Relaxed structures: SrCrO4

Films of SrCrO4 with (001) faces were cut to different thicknesses. Each has the bulk's composition, and bare surfaces. The in-plane lattice was held at the bulk's, and all atoms relaxed.

SrCrO4 (P21/c), relaxed in PBEsol (VASP):
{"group": "P2_1/c", "cell": {"a": 6.689, "b": 7.372, "c": 8.55, "beta": 126.38}, "sites": [["Cr", "4e", 0.1887, 0.1653, 0.3031], ["O", "4e", 0.0944, 0.7212, 0.3794], ["O", "4e", 0.1687, 0.1008, 0.4769], ["O", "4e", 0.3016, 0.0036, 0.2428], ["O", "4e", 0.3825, 0.1608, 0.8813], ["Sr", "4e", 0.3283, 0.6576, 0.2269]]}

The (001) surface of SrCrO4 (P21/c), 3.4 Å film, relaxed in PBEsol (VASP) (doubtful):
12
Lattice="6.6887 0 0 0 7.3718 0 0 0 16.1252" pbc="T T F"
O 5.465 4.899 6.48
O 5.544 1.214 7.095
O 3.336 3.584 7.656
Cr 4.371 4.899 7.695
O 3.336 6.214 7.656
Sr 0.922 4.899 7.846
Sr 3.231 1.213 8.28
Cr 6.471 1.213 8.431
O 0.817 2.528 8.469
O 0.817 7.27 8.469
O 5.298 4.9 9.031
O 5.376 1.213 9.646

The (001) surface of SrCrO4 (P21/c), 6.9 Å film, relaxed in PBEsol (VASP) (doubtful):
24
Lattice="6.6887 0 0 0 7.3718 0 0 0 19.5674" pbc="T T F"
O 5.595 4.652 6.537
O 5.486 1.617 7.109
O 3.577 6.29 7.31
Cr 4.403 4.906 7.616
O 3.248 3.692 7.675
O 0.851 7.365 7.8
Sr 0.97 4.87 8.087
Sr 3.201 1.216 8.305
Cr 6.48 1.162 8.294
O 0.724 2.447 8.851
O 5.226 5.037 9.053
O 5.514 0.634 9.517
O 2.792 6.738 10.051
O 3.08 2.335 10.515
O 0.893 4.925 10.716
Cr 1.826 6.209 11.273
Sr 5.105 6.156 11.263
Sr 0.647 2.501 11.48
O 0.766 0.007 11.767
O 5.058 3.68 11.892
Cr 3.902 2.466 11.951
O 4.729 1.082 12.258
O 2.82 5.755 12.458
O 2.71 2.719 13.03

The (001) surface of SrCrO4 (P21/c), 10.3 Å film, relaxed in PBEsol (VASP) (doubtful):
36
Lattice="6.6887 0 0 0 7.3718 0 0 0 23.0096" pbc="T T F"
O 5.608 4.631 6.515
O 5.471 1.504 7.114
O 3.528 6.242 7.233
Cr 4.451 4.932 7.619
O 3.36 3.673 7.805
O 0.853 7.348 7.94
Sr 1.041 4.876 7.993
Sr 3.201 1.173 8.271
Cr 6.48 1.186 8.334
O 0.735 2.503 8.719
O 5.319 5.214 9.002
O 5.522 0.798 9.626
O 2.928 6.664 9.989
O 2.886 2.056 10.592
O 1.038 4.854 10.59
Cr 1.911 6.149 11.161
Sr 5.218 6.189 11.323
O 4.938 3.633 11.433
O 0.832 7.318 11.576
Sr 0.551 2.503 11.687
Cr 3.859 2.464 11.849
O 4.732 1.168 12.419
O 2.883 5.742 12.418
O 2.842 2.978 13.021
O 0.248 4.484 13.383
O 0.451 1.528 14.008
O 5.035 6.189 14.291
Sr 2.569 4.859 14.738
Cr 5.979 4.872 14.675
Sr 4.729 1.19 15.017
O 4.916 3.663 15.069
O 2.41 7.359 15.205
Cr 1.319 1.246 15.391
O 2.242 2.556 15.777
O 0.299 5.19 15.896
O 0.162 0.945 16.495
